HfZr2TiSe8 (P2/m)

The starting structure is that of ZrSe2 (P-3m1), with 1/4 of the Zr replaced by Ti and 1/4 of the Zr replaced by Hf in one ordered arrangement.

r2SCAN+D3(BJ): meta-GGA DFT (VASP), gave the structure
rev-vdW-DF2: plane-wave DFT (VASP), relaxed for itself

Computing times, on virtual CPUs of a shared Intel Xeon server
Method | k-points | One run
r2SCAN+D3(BJ) (VASP) | 5×8×3 | not given
r2SCAN+D3(BJ) (GPAW) | 5×8×3 | 4.3 min on 8 CPUs
rev-vdW-DF2 (VASP) | 5×8×3 | not given
r2SCAN+rVV10 (VASP) | 5×8×3 | not given
One run is the wall time to compute the 12-atom cell from scratch, at fixed geometry with those k-points, plus any analysis of its bands, orbitals and charges, which differs between methods.

The density of states is a broadened average over interpolated bands, and can be 20% or more from the value at the Fermi level itself.

{"space_group": "P2/m (No. 10)", "abc_angstrom": [6.136, 3.721, 12.878], "angles": [90, 90.04, 90], "sites": [["Ti", "1c", 0, 0, 0.5], ["Se", "2n", 0.7452, 0.5, 0.0833], ["Se", "2m", 0.2563, 0, 0.1672], ["Se", "2m", 0.2537, 0, 0.6588], ["Se", "2n", 0.2458, 0.5, 0.4242], ["Zr", "2n", 0.0002, 0.5, 0.2539], ["Hf", "1a", 0, 0, 0]]}

Band gap (eV): r2SCAN+D3(BJ) gives 0.30, rev-vdW-DF2 gives 0.00
Formation energy (eV/atom): r2SCAN+D3(BJ) gives −1.495, rev-vdW-DF2 gives −1.297
Volume per atom (Å³): r2SCAN+D3(BJ) gives 24.51, rev-vdW-DF2 gives 24.12
Density of states within 0.4 eV of E_F (states/eV per atom): rev-vdW-DF2 gives 0.23

In r2SCAN+D3(BJ) the gap is indirect; the valence edge is mainly Se p; the conduction edge is mainly Ti d and Zr d.